Relaxed structures: Ga3PAsSb

Biaxial strain was applied to Ga3PAsSb in the (0001) plane. Positive strain is tensile. Indices refer to the conventional cell of the ordered crystal (P3m1). The atoms and the rest of the lattice relaxed, so that the only stress is the imposed one.

Ga3PAsSb (P3m1), -1.5% biaxial strain in the (0001) plane, relaxed in PBEsol (VASP):
{"group": "P3m1", "cell": {"a": 3.997, "c": 10.037}, "sites": [["As", "1c", "2/3", "1/3", 0.4079], ["Ga", "1a", 0, 0, 0.019], ["Ga", "1b", "1/3", "2/3", 0.326], ["Ga", "1c", "2/3", "1/3", 0.6503], ["P", "1b", "1/3", "2/3", 0.0908], ["Sb", "1a", 0, 0, 0.756]]}

Ga3PAsSb (P3m1), -0.75% biaxial strain in the (0001) plane, relaxed in PBEsol (VASP):
{"group": "P3m1", "cell": {"a": 4.027, "c": 10.001}, "sites": [["As", "1c", "2/3", "1/3", 0.4075], ["Ga", "1a", 0, 0, 0.0193], ["Ga", "1b", "1/3", "2/3", 0.3266], ["Ga", "1c", "2/3", "1/3", 0.651], ["P", "1b", "1/3", "2/3", 0.0904], ["Sb", "1a", 0, 0, 0.7552]]}

Ga3PAsSb (P3m1), +0.75% biaxial strain in the (0001) plane, relaxed in PBEsol (VASP):
{"group": "P3m1", "cell": {"a": 4.088, "c": 9.931}, "sites": [["As", "1c", "2/3", "1/3", 0.4067], ["Ga", "1a", 0, 0, 0.02], ["Ga", "1b", "1/3", "2/3", 0.3276], ["Ga", "1c", "2/3", "1/3", 0.6523], ["P", "1b", "1/3", "2/3", 0.0896], ["Sb", "1a", 0, 0, 0.7538]]}

Ga3PAsSb (P3m1), +1.5% biaxial strain in the (0001) plane, relaxed in PBEsol (VASP):
{"group": "P3m1", "cell": {"a": 4.118, "c": 9.897}, "sites": [["As", "1c", "2/3", "1/3", 0.4063], ["Ga", "1a", 0, 0, 0.0203], ["Ga", "1b", "1/3", "2/3", 0.3281], ["Ga", "1c", "2/3", "1/3", 0.653], ["P", "1b", "1/3", "2/3", 0.0893], ["Sb", "1a", 0, 0, 0.753]]}

Ga3PAsSb (P3m1), +1.5% biaxial strain in the (0001) plane, other dimensions held, relaxed in PBEsol (VASP):
{"group": "P3m1", "cell": {"a": 4.118, "c": 9.965}, "sites": [["As", "1c", "2/3", "1/3", 0.4067], ["Ga", "1a", 0, 0, 0.0199], ["Ga", "1b", "1/3", "2/3", 0.3278], ["Ga", "1c", "2/3", "1/3", 0.6527], ["P", "1b", "1/3", "2/3", 0.0897], ["Sb", "1a", 0, 0, 0.7532]]}
